Relaxed structures: CaO

Biaxial strain was applied to CaO in the (110) plane. Positive strain is tensile. The atoms and the rest of the lattice relaxed, so that the only stress is the imposed one.

CaO (Fm-3m), relaxed in PBEsol0 (VASP):
{"group": "Fm-3m", "cell": {"a": 4.765}, "sites": [["Ca", "4a", 0, 0, 0], ["O", "4b", 0, 0, 0.5]]}

CaO (Fm-3m), relaxed in BLYP+D3 (SIESTA):
{"group": "Fm-3m", "cell": {"a": 4.802}, "sites": [["Ca", "4a", 0, 0, 0], ["O", "4b", 0, 0, 0.5]]}

CaO (Fm-3m), -2% biaxial strain in the (110) plane, relaxed in r2SCAN (VASP):
{"group": "Immm", "cell": {"a": 3.333, "b": 3.442, "c": 4.713}, "sites": [["Ca", "2a", 0, 0, 0], ["O", "2c", 0, 0, 0.5]]}

CaO (Fm-3m), -2% biaxial strain in the (110) plane, relaxed in PBEsol (VASP):
{"group": "Immm", "cell": {"a": 3.31, "b": 3.418, "c": 4.681}, "sites": [["Ca", "2a", 0, 0, 0], ["O", "2c", 0, 0, 0.5]]}

CaO (Fm-3m), -2% biaxial strain in the (110) plane, relaxed in LDA (GPAW):
{"group": "Immm", "cell": {"a": 3.271, "b": 3.38, "c": 4.626}, "sites": [["Ca", "2a", 0, 0, 0], ["O", "2c", 0, 0, 0.5]]}

CaO (Fm-3m), -2% biaxial strain in the (110) plane, relaxed in PBEsol0 (VASP):
{"group": "Immm", "cell": {"a": 3.302, "b": 3.41, "c": 4.669}, "sites": [["Ca", "2a", 0, 0, 0], ["O", "2c", 0, 0, 0.5]]}

CaO (Fm-3m), -2% biaxial strain in the (110) plane, relaxed in BLYP+D3 (SIESTA):
{"group": "Immm", "cell": {"a": 3.327, "b": 3.434, "c": 4.705}, "sites": [["Ca", "2a", 0, 0, 0], ["O", "2c", 0, 0, 0.5]]}

CaO (Fm-3m), -1% biaxial strain in the (110) plane, relaxed in r2SCAN (VASP):
{"group": "Immm", "cell": {"a": 3.367, "b": 3.42, "c": 4.761}, "sites": [["Ca", "2a", 0, 0, 0], ["O", "2c", 0, 0, 0.5]]}

CaO (Fm-3m), -1% biaxial strain in the (110) plane, relaxed in PBEsol (VASP):
{"group": "Immm", "cell": {"a": 3.343, "b": 3.397, "c": 4.728}, "sites": [["Ca", "2a", 0, 0, 0], ["O", "2c", 0, 0, 0.5]]}

CaO (Fm-3m), -1% biaxial strain in the (110) plane, relaxed in LDA (GPAW):
{"group": "Immm", "cell": {"a": 3.305, "b": 3.358, "c": 4.674}, "sites": [["Ca", "2a", 0, 0, 0], ["O", "2c", 0, 0, 0.5]]}

CaO (Fm-3m), -1% biaxial strain in the (110) plane, relaxed in PBEsol0 (VASP):
{"group": "Immm", "cell": {"a": 3.336, "b": 3.389, "c": 4.717}, "sites": [["Ca", "2a", 0, 0, 0], ["O", "2c", 0, 0, 0.5]]}

CaO (Fm-3m), -1% biaxial strain in the (110) plane, relaxed in BLYP+D3 (SIESTA):
{"group": "Immm", "cell": {"a": 3.361, "b": 3.414, "c": 4.753}, "sites": [["Ca", "2a", 0, 0, 0], ["O", "2c", 0, 0, 0.5]]}

CaO (Fm-3m), +1% biaxial strain in the (110) plane, relaxed in r2SCAN (VASP):
{"group": "Immm", "cell": {"a": 3.382, "b": 3.435, "c": 4.857}, "sites": [["Ca", "2a", 0, 0, 0], ["O", "2c", 0, 0, 0.5]]}

CaO (Fm-3m), +1% biaxial strain in the (110) plane, relaxed in PBEsol (VASP):
{"group": "Immm", "cell": {"a": 3.359, "b": 3.411, "c": 4.824}, "sites": [["Ca", "2a", 0, 0, 0], ["O", "2c", 0, 0, 0.5]]}

CaO (Fm-3m), +1% biaxial strain in the (110) plane, relaxed in LDA (GPAW):
{"group": "Immm", "cell": {"a": 3.318, "b": 3.372, "c": 4.768}, "sites": [["Ca", "2a", 0, 0, 0], ["O", "2c", 0, 0, 0.5]]}

CaO (Fm-3m), +1% biaxial strain in the (110) plane, relaxed in PBEsol0 (VASP):
{"group": "Immm", "cell": {"a": 3.351, "b": 3.403, "c": 4.812}, "sites": [["Ca", "2a", 0, 0, 0], ["O", "2c", 0, 0, 0.5]]}

CaO (Fm-3m), +1% biaxial strain in the (110) plane, relaxed in BLYP+D3 (SIESTA):
{"group": "Immm", "cell": {"a": 3.377, "b": 3.429, "c": 4.849}, "sites": [["Ca", "2a", 0, 0, 0], ["O", "2c", 0, 0, 0.5]]}

CaO (Fm-3m), +2% biaxial strain in the (110) plane, relaxed in r2SCAN (VASP):
{"group": "Immm", "cell": {"a": 3.365, "b": 3.469, "c": 4.905}, "sites": [["Ca", "2a", 0, 0, 0], ["O", "2c", 0, 0, 0.5]]}

CaO (Fm-3m), +2% biaxial strain in the (110) plane, relaxed in PBEsol (VASP):
{"group": "Immm", "cell": {"a": 3.341, "b": 3.445, "c": 4.872}, "sites": [["Ca", "2a", 0, 0, 0], ["O", "2c", 0, 0, 0.5]]}

CaO (Fm-3m), +2% biaxial strain in the (110) plane, relaxed in LDA (GPAW):
{"group": "Immm", "cell": {"a": 3.3, "b": 3.405, "c": 4.815}, "sites": [["Ca", "2a", 0, 0, 0], ["O", "2c", 0, 0, 0.5]]}

CaO (Fm-3m), +2% biaxial strain in the (110) plane, relaxed in PBEsol0 (VASP):
{"group": "Immm", "cell": {"a": 3.334, "b": 3.437, "c": 4.86}, "sites": [["Ca", "2a", 0, 0, 0], ["O", "2c", 0, 0, 0.5]]}

CaO (Fm-3m), +2% biaxial strain in the (110) plane, relaxed in BLYP+D3 (SIESTA):
{"group": "Immm", "cell": {"a": 3.361, "b": 3.463, "c": 4.897}, "sites": [["Ca", "2a", 0, 0, 0], ["O", "2c", 0, 0, 0.5]]}

CaO (Fm-3m), +2% biaxial strain in the (110) plane, other dimensions held, relaxed in r2SCAN (VASP):
{"group": "Immm", "cell": {"a": 3.401, "b": 3.469, "c": 4.905}, "sites": [["Ca", "2a", 0, 0, 0], ["O", "2c", 0, 0, 0.5]]}

CaO (Fm-3m), +2% biaxial strain in the (110) plane, other dimensions held, relaxed in PBEsol (VASP):
{"group": "Immm", "cell": {"a": 3.377, "b": 3.445, "c": 4.872}, "sites": [["Ca", "2a", 0, 0, 0], ["O", "2c", 0, 0, 0.5]]}

CaO (Fm-3m), +2% biaxial strain in the (110) plane, other dimensions held, relaxed in LDA (GPAW):
{"group": "Immm", "cell": {"a": 3.338, "b": 3.405, "c": 4.815}, "sites": [["Ca", "2a", 0, 0, 0], ["O", "2c", 0, 0, 0.5]]}

CaO (Fm-3m), +2% biaxial strain in the (110) plane, other dimensions held, relaxed in PBEsol0 (VASP):
{"group": "Immm", "cell": {"a": 3.369, "b": 3.437, "c": 4.86}, "sites": [["Ca", "2a", 0, 0, 0], ["O", "2c", 0, 0, 0.5]]}

CaO (Fm-3m), +2% biaxial strain in the (110) plane, other dimensions held, relaxed in BLYP+D3 (SIESTA):
{"group": "Immm", "cell": {"a": 3.395, "b": 3.463, "c": 4.897}, "sites": [["Ca", "2a", 0, 0, 0], ["O", "2c", 0, 0, 0.5]]}
